Relaxed structures: PdTe2

The outermost plane of Te on both faces of a (10-10) film of PdTe2 was replaced by S or Se. The film has 9 atoms in its cell. They relaxed, at the in-plane lattice that an earlier step gave it.

A (10-10) film of PdTe2, about 10 Å thick, relaxed in PBEsol (VASP):
9
Lattice="4.0351 0 0 0 5.088 0 0 0 22.3163" pbc="T T F"
Te 0 3.658 6.621
Pd 2.018 5.011 7.673
Te 0 1.408 8.483
Te 2.018 3.702 10.176
Pd 0 0 11.158
Te 2.018 1.386 12.14
Te 0 3.68 13.833
Pd 2.018 0.077 14.643
Te 0 1.43 15.695

A (10-10) film of PdTe2, about 10 Å thick, with S for the outermost Te, relaxed in PBEsol (VASP):
9
Lattice="4.0351 0 0 0 5.088 0 0 0 22.0737" pbc="T T F"
S 0 3.644 6.96
Pd 2.018 4.895 7.571
Te 0 1.382 8.267
Te 2.018 3.696 10.062
Pd 0 0 11.037
Te 2.018 1.392 12.012
Te 0 3.706 13.807
Pd 2.018 0.193 14.503
S 0 1.444 15.114

A (10-10) film of PdTe2, about 10 Å thick, with Se for the outermost Te, relaxed in PBEsol (VASP):
9
Lattice="4.0351 0 0 0 5.088 0 0 0 22.0737" pbc="T T F"
Se 0 3.683 6.745
Pd 2.018 4.991 7.576
Te 0 1.425 8.316
Te 2.018 3.7 10.056
Pd 0 0 11.037
Te 2.018 1.388 12.018
Te 0 3.663 13.758
Pd 2.018 0.097 14.498
Se 0 1.405 15.329
